Relaxed structures: KBe2BO3F2

Biaxial strain was applied to KBe2BO3F2 in the (10-10) plane. Positive strain is tensile. Indices refer to the conventional cell of the ordered crystal (R32). The atoms and the rest of the lattice relaxed, so that the only stress is the imposed one.

KBe2BO3F2 (R32), relaxed in rMS-RPBEl (VASP) (doubtful: it relaxed to a cell whose proportions differ from the given one's by over 8%):
{"group": "R32", "cell": {"a": 4.478, "c": 20.283}, "sites": [["B", "3b", 0, 0, 0.5], ["Be", "6c", 0, 0, 0.1953], ["F", "6c", 0, 0, 0.2719], ["K", "3a", 0, 0, 0], ["O", "9e", 0, 0.6915, 0.5]]}

KBe2BO3F2 (R32), -0.75% biaxial strain in the (10-10) plane, relaxed in r2SCAN (our DFT code):
{"group": "C2", "cell": {"a": 7.686, "b": 4.392, "c": 6.638, "beta": 112.52}, "sites": [["B", "2b", 0, 0.5004, 0.5], ["Be", "4c", 0.198, 0.0001, 0.5938], ["F", "4c", 0.2195, 0.4985, 0.1583], ["K", "2a", 0, 0.999, 0], ["O", "2b", 0, 0.8116, 0.5], ["O", "4c", 0.1547, 0.3459, 0.5002]]}

KBe2BO3F2 (R32), -0.75% biaxial strain in the (10-10) plane, relaxed in PBEsol (our DFT code):
{"group": "C2", "cell": {"a": 7.691, "b": 4.394, "c": 6.746, "beta": 112.18}, "sites": [["B", "2b", 0, 0.5004, 0.5], ["Be", "4c", 0.1976, 0, 0.5926], ["F", "4c", 0.2209, 0.4985, 0.1631], ["K", "2a", 0, 0.999, 0], ["O", "2b", 0, 0.8122, 0.5], ["O", "4c", 0.1549, 0.3456, 0.5002]]}

KBe2BO3F2 (R32), -0.75% biaxial strain in the (10-10) plane, relaxed in rMS-RPBEl (VASP):
{"group": "C2", "cell": {"a": 7.777, "b": 4.445, "c": 7.187, "beta": 111.03}, "sites": [["B", "2b", 0, 0.5003, 0.5], ["Be", "4c", 0.1957, 0, 0.5867], ["F", "4c", 0.2271, 0.4987, 0.1818], ["K", "2a", 0, 0.9991, 0], ["O", "2b", 0, 0.8106, 0.5], ["O", "4c", 0.1542, 0.3462, 0.5001]]}

KBe2BO3F2 (R32), -1.5% biaxial strain in the (10-10) plane, relaxed in r2SCAN (our DFT code):
{"group": "C2", "cell": {"a": 7.709, "b": 4.359, "c": 6.59, "beta": 112.57}, "sites": [["B", "2b", 0, 0.501, 0.5], ["Be", "4c", 0.1984, 0.0001, 0.5948], ["F", "4c", 0.2188, 0.4969, 0.1557], ["K", "2a", 0, 0.9978, 0], ["O", "2b", 0, 0.8139, 0.5], ["O", "4c", 0.1546, 0.3467, 0.5005]]}

KBe2BO3F2 (R32), -1.5% biaxial strain in the (10-10) plane, relaxed in PBEsol (our DFT code):
{"group": "C2", "cell": {"a": 7.714, "b": 4.361, "c": 6.699, "beta": 112.26}, "sites": [["B", "2b", 0, 0.5009, 0.5], ["Be", "4c", 0.1981, 0, 0.5936], ["F", "4c", 0.2201, 0.4969, 0.1605], ["K", "2a", 0, 0.9979, 0], ["O", "2b", 0, 0.8145, 0.5], ["O", "4c", 0.1549, 0.3464, 0.5004]]}

KBe2BO3F2 (R32), -1.5% biaxial strain in the (10-10) plane, relaxed in rMS-RPBEl (VASP):
{"group": "C2", "cell": {"a": 7.798, "b": 4.411, "c": 7.137, "beta": 111.1}, "sites": [["B", "2b", 0, 0.5007, 0.5], ["Be", "4c", 0.1961, 0.0001, 0.5876], ["F", "4c", 0.2264, 0.4974, 0.1795], ["K", "2a", 0, 0.9981, 0], ["O", "2b", 0, 0.8127, 0.5], ["O", "4c", 0.1541, 0.3468, 0.5001]]}

KBe2BO3F2 (R32), -2.25% biaxial strain in the (10-10) plane, relaxed in r2SCAN (our DFT code):
{"group": "C2", "cell": {"a": 7.733, "b": 4.326, "c": 6.542, "beta": 112.62}, "sites": [["B", "2b", 0, 0.5016, 0.5], ["Be", "4c", 0.1988, 0.0001, 0.5958], ["F", "4c", 0.218, 0.4951, 0.1531], ["K", "2a", 0, 0.9964, 0], ["O", "2b", 0, 0.8163, 0.5], ["O", "4c", 0.1546, 0.3476, 0.5008]]}

KBe2BO3F2 (R32), -2.25% biaxial strain in the (10-10) plane, relaxed in PBEsol (our DFT code):
{"group": "C2", "cell": {"a": 7.738, "b": 4.328, "c": 6.651, "beta": 112.32}, "sites": [["B", "2b", 0, 0.5014, 0.5], ["Be", "4c", 0.1985, 0, 0.5946], ["F", "4c", 0.2193, 0.4953, 0.1579], ["K", "2a", 0, 0.9967, 0], ["O", "2b", 0, 0.8169, 0.5], ["O", "4c", 0.1549, 0.3473, 0.5006]]}

KBe2BO3F2 (R32), -2.25% biaxial strain in the (10-10) plane, relaxed in rMS-RPBEl (VASP):
{"group": "C2", "cell": {"a": 7.821, "b": 4.378, "c": 7.085, "beta": 111.17}, "sites": [["B", "2b", 0, 0.5012, 0.5], ["Be", "4c", 0.1964, 0.0001, 0.5884], ["F", "4c", 0.2256, 0.4959, 0.1771], ["K", "2a", 0, 0.997, 0], ["O", "2b", 0, 0.8149, 0.5], ["O", "4c", 0.1541, 0.3476, 0.5003]]}

KBe2BO3F2 (R32), -2.25% biaxial strain in the (10-10) plane, other dimensions held, relaxed in r2SCAN (our DFT code):
{"group": "C2", "cell": {"a": 7.665, "b": 4.326, "c": 6.557, "beta": 112.93}, "sites": [["B", "2b", 0, 0.5001, 0.5], ["Be", "4c", 0.1992, 0.9996, 0.5965], ["F", "4c", 0.2177, 0.4984, 0.1524], ["K", "2a", 0, 0.9991, 0], ["O", "2b", 0, 0.8143, 0.5], ["O", "4c", 0.1546, 0.3452, 0.4988]]}

KBe2BO3F2 (R32), -2.25% biaxial strain in the (10-10) plane, other dimensions held, relaxed in PBEsol (our DFT code):
{"group": "C2", "cell": {"a": 7.668, "b": 4.328, "c": 6.662, "beta": 112.56}, "sites": [["B", "2b", 0, 0.5003, 0.5], ["Be", "4c", 0.1989, 0.9996, 0.5953], ["F", "4c", 0.2189, 0.498, 0.1572], ["K", "2a", 0, 0.9988, 0], ["O", "2b", 0, 0.8152, 0.5], ["O", "4c", 0.1551, 0.3452, 0.4992]]}

KBe2BO3F2 (R32), -2.25% biaxial strain in the (10-10) plane, other dimensions held, relaxed in rMS-RPBEl (VASP):
{"group": "C2", "cell": {"a": 7.757, "b": 4.378, "c": 7.095, "beta": 111.37}, "sites": [["B", "2b", 0, 0.5004, 0.5], ["Be", "4c", 0.1968, 0.9998, 0.589], ["F", "4c", 0.2251, 0.4978, 0.1765], ["K", "2a", 0, 0.9985, 0], ["O", "2b", 0, 0.8137, 0.5], ["O", "4c", 0.1544, 0.3461, 0.4995]]}
